Relaxed structures: ZrMo2O8

The amount of Pd in ZrMo2O8 was varied, by putting it in place of one Mo atom in cells of 33 and 22 atoms. In each cell the atoms and the lattice relaxed.

ZrMo2O8 (P-3m1), relaxed in r2SCAN+D3(BJ)-ATM (our DFT code):
{"group": "P-3m1", "cell": {"a": 5.886, "c": 5.891}, "sites": [["Mo", "2d", "1/3", "2/3", 0.2989], ["O", "2d", "1/3", "2/3", 0.5874], ["O", "6i", 0.1677, 0.3353, 0.2003], ["Zr", "1a", 0, 0, 0]]}

ZrMo2O8 (P-3m1), relaxed in vdW-DF (SIESTA) (doubtful: it relaxed to a cell whose proportions differ from the given one's by over 8%):
{"group": "P-3m1", "cell": {"a": 6.037, "c": 5.66}, "sites": [["Mo", "2d", "1/3", "2/3", 0.3059], ["O", "2d", "1/3", "2/3", 0.6119], ["O", "6i", 0.1677, 0.3355, 0.2075], ["Zr", "1a", 0, 0, 0]]}

ZrMo2O8 (P-3m1), relaxed in rev-vdW-DF2 (CP2K) (doubtful: it relaxed to a cell whose proportions differ from the given one's by over 8%):
{"group": "P-3m1", "cell": {"a": 5.945, "c": 5.697}, "sites": [["Mo", "2d", "1/3", "2/3", 0.3062], ["O", "2d", "1/3", "2/3", 0.6075], ["O", "6i", 0.1671, 0.3342, 0.2067], ["Zr", "1a", 0, 0, 0]]}

Pd substituting for Mo in ZrMo2O8 (P-3m1), 16.7% Pd, relaxed in HSE06+D3 (VASP):
{"group": "R3", "cell": {"a": 10.085, "c": 18.7}, "sites": [["Mo", "3a", 0, 0, 0.5715], ["Mo", "3a", 0, 0, 0.9044], ["Mo", "9b", 0.0008, 0.3369, 0.429], ["O", "3a", 0, 0, 0.1399], ["O", "3a", 0, 0, 0.4814], ["O", "3a", 0, 0, 0.8141], ["O", "9b", 0.0009, 0.8399, 0.2732], ["O", "9b", 0.0022, 0.8352, 0.9363], ["O", "9b", 0.0026, 0.4989, 0.7314], ["O", "9b", 0.0053, 0.3335, 0.8525], ["O", "9b", 0.1652, 0.8309, 0.7292], ["O", "9b", 0.1666, 0.3357, 0.3983], ["O", "9b", 0.1674, 0.1652, 0.6031], ["Pd", "3a", 0, 0, 0.2306], ["Zr", "9b", 0.0042, 0.6669, 0.9996]]}

Pd substituting for Mo in ZrMo2O8 (P-3m1), 16.7% Pd, relaxed in rVV10 (our DFT code) (doubtful: it relaxed to a cell whose proportions differ from the given one's by over 8%):
{"group": "R3", "cell": {"a": 10.287, "c": 17.467}, "sites": [["Mo", "3a", 0, 0, 0.5657], ["Mo", "3a", 0, 0, 0.8983], ["Mo", "9b", 0.0005, 0.3357, 0.4354], ["O", "3a", 0, 0, 0.1242], ["O", "3a", 0, 0, 0.4672], ["O", "3a", 0, 0, 0.7996], ["O", "9b", 0.0002, 0.3308, 0.8673], ["O", "9b", 0.0004, 0.8337, 0.5989], ["O", "9b", 0.0004, 0.8342, 0.932], ["O", "9b", 0.0025, 0.5, 0.7365], ["O", "9b", 0.165, 0.8305, 0.7356], ["O", "9b", 0.1655, 0.3341, 0.4017], ["O", "9b", 0.167, 0.1653, 0.2661], ["Pd", "3a", 0, 0, 0.2249], ["Zr", "9b", 0.0028, 0.667, 0]]}

Pd substituting for Mo in ZrMo2O8 (P-3m1), 16.7% Pd, relaxed in r2SCAN+D3(BJ) (our DFT code):
{"group": "R3", "cell": {"a": 10.123, "c": 17.984}, "sites": [["Mo", "3a", 0, 0, 0.234], ["Mo", "3a", 0, 0, 0.9013], ["Mo", "9b", 0.0009, 0.3368, 0.766], ["O", "3a", 0, 0, 0.1394], ["O", "3a", 0, 0, 0.464], ["O", "3a", 0, 0, 0.8069], ["O", "9b", 0.0001, 0.8381, 0.6037], ["O", "9b", 0.0007, 0.3384, 0.8605], ["O", "9b", 0.0014, 0.8344, 0.267], ["O", "9b", 0.0029, 0.4997, 0.0678], ["O", "9b", 0.1645, 0.8303, 0.0656], ["O", "9b", 0.1668, 0.3352, 0.7342], ["O", "9b", 0.1674, 0.6684, 0.6005], ["Pd", "3a", 0, 0, 0.5595], ["Zr", "9b", 0.0042, 0.667, 0.333]]}

Pd substituting for Mo in ZrMo2O8 (P-3m1), 16.7% Pd, relaxed in r2SCAN+D3(BJ)-ATM (our DFT code):
{"group": "R3", "cell": {"a": 10.117, "c": 18.195}, "sites": [["Mo", "3a", 0, 0, 0.5688], ["Mo", "3a", 0, 0, 0.9015], ["Mo", "9b", 0.0009, 0.3369, 0.4319], ["O", "3a", 0, 0, 0.1326], ["O", "3a", 0, 0, 0.4754], ["O", "3a", 0, 0, 0.808], ["O", "9b", 0.0003, 0.8384, 0.2711], ["O", "9b", 0.0005, 0.3386, 0.5253], ["O", "9b", 0.0016, 0.8344, 0.9343], ["O", "9b", 0.0029, 0.4996, 0.7338], ["O", "9b", 0.1646, 0.8304, 0.7315], ["O", "9b", 0.1669, 0.3352, 0.4003], ["O", "9b", 0.1675, 0.6685, 0.2678], ["Pd", "3a", 0, 0, 0.227], ["Zr", "9b", 0.0043, 0.667, 0.9996]]}

Pd substituting for Mo in ZrMo2O8 (P-3m1), 16.7% Pd, relaxed in rev-vdW-DF2 (CP2K) (doubtful: it relaxed to a cell whose proportions differ from the given one's by over 8%):
{"group": "R3", "cell": {"a": 10.274, "c": 17.19}, "sites": [["Mo", "3a", 0, 0, 0.2319], ["Mo", "3a", 0, 0, 0.8991], ["Mo", "9b", 0.0024, 0.3336, 0.1024], ["O", "3a", 0, 0, 0.132], ["O", "3a", 0, 0, 0.456], ["O", "3a", 0, 0, 0.7993], ["O", "9b", 0.0007, 0.4975, 0.4005], ["O", "9b", 0.0016, 0.8344, 0.9324], ["O", "9b", 0.003, 0.501, 0.0705], ["O", "9b", 0.0038, 0.335, 0.8689], ["O", "9b", 0.1644, 0.8297, 0.0704], ["O", "9b", 0.1654, 0.6704, 0.2631], ["O", "9b", 0.1661, 0.1659, 0.2657], ["Pd", "3a", 0, 0, 0.5593], ["Zr", "9b", 0.0024, 0.6667, 0.3335]]}

Pd substituting for Mo in ZrMo2O8 (P-3m1), 25% Pd, relaxed in HSE06+D3 (VASP) (doubtful: two programs disagree under rVV10):
22
Lattice="5.817 0 0 -2.9085 5.0377 0 0 0 12.5207" pbc="T T T"
O 0 1.703 1.141
O -1.433 4.186 1.141
O 1.433 4.186 1.141
Pd 0 3.358 1.866
O 2.908 1.679 2.79
O 0 3.358 3.575
Mo 2.908 1.679 4.472
O 1.459 0.843 5.071
O 4.358 0.843 5.071
O 2.908 3.352 5.071
Zr 0 0 6.278
O 0 1.69 7.464
O -1.445 4.193 7.464
O 1.445 4.193 7.464
Mo 0 3.358 8.073
O 2.908 1.679 9.027
O 0 3.358 9.758
Mo 2.908 1.679 10.716
O 1.456 0.841 11.3
O 4.361 0.841 11.3
O 2.908 3.356 11.3
Zr 0 0 12.505

Pd substituting for Mo in ZrMo2O8 (P-3m1), 25% Pd, relaxed in rVV10 (our DFT code) (doubtful: two programs disagree under rVV10):
22
Lattice="5.9646 0 0 -2.9823 5.1655 0 0 0 11.2987" pbc="T T T"
Zr 0 0 0.033
O 0 1.68 1.26
O -1.527 4.325 1.26
O 1.527 4.325 1.26
Pd 0 3.444 1.842
O 2.982 1.722 2.115
O 0 3.444 3.619
Mo 2.982 1.722 3.831
O 1.496 0.864 4.404
O 4.469 0.864 4.404
O 2.982 3.438 4.404
Zr 0 0 5.589
O 0 1.731 6.774
O -1.483 4.3 6.774
O 1.483 4.3 6.774
Mo 0 3.444 7.352
O 2.982 1.722 7.855
O 0 3.444 9.074
Mo 2.982 1.722 9.578
O 1.496 0.864 10.145
O 4.468 0.864 10.145
O 2.982 3.438 10.145

Pd substituting for Mo in ZrMo2O8 (P-3m1), 25% Pd, relaxed in r2SCAN+D3(BJ) (our DFT code) (doubtful: two programs disagree under rVV10):
22
Lattice="5.8442 0 0 -2.9221 5.0613 0 0 0 11.9952" pbc="T T T"
O 0 1.689 1.169
O -1.46 4.217 1.169
O 1.46 4.217 1.169
Pd 0 3.374 1.866
O 2.922 1.687 2.51
O 0 3.374 3.598
Mo 2.922 1.687 4.205
O 1.462 0.844 4.796
O 4.382 0.844 4.796
O 2.922 3.373 4.796
Zr 0 0 6.002
O 0 1.694 7.191
O -1.455 4.214 7.191
O 1.455 4.214 7.191
Mo 0 3.374 7.791
O 2.922 1.687 8.497
O 0 3.374 9.489
Mo 2.922 1.687 10.199
O 1.46 0.843 10.778
O 4.384 0.843 10.778
O 2.922 3.375 10.778
Zr 0 0 11.987

Pd substituting for Mo in ZrMo2O8 (P-3m1), 25% Pd, relaxed in r2SCAN+D3(BJ)-ATM (our DFT code):
22
Lattice="5.8392 0 0 -2.9196 5.0569 0 0 0 12.1482" pbc="T T T"
O 0 1.691 1.162
O -1.455 4.212 1.162
O 1.455 4.212 1.162
Pd 0 3.371 1.873
O 2.92 1.686 2.585
O 0 3.371 3.604
Mo 2.92 1.686 4.28
O 1.461 0.843 4.875
O 4.378 0.843 4.875
O 2.92 3.37 4.875
Zr 0 0 6.085
O 0 1.692 7.276
O -1.454 4.211 7.276
O 1.454 4.211 7.276
Mo 0 3.371 7.881
O 2.92 1.686 8.638
O 0 3.371 9.579
Mo 2.92 1.686 10.34
O 1.459 0.842 10.922
O 4.381 0.842 10.922
O 2.92 3.373 10.922
Zr 0 0 12.135
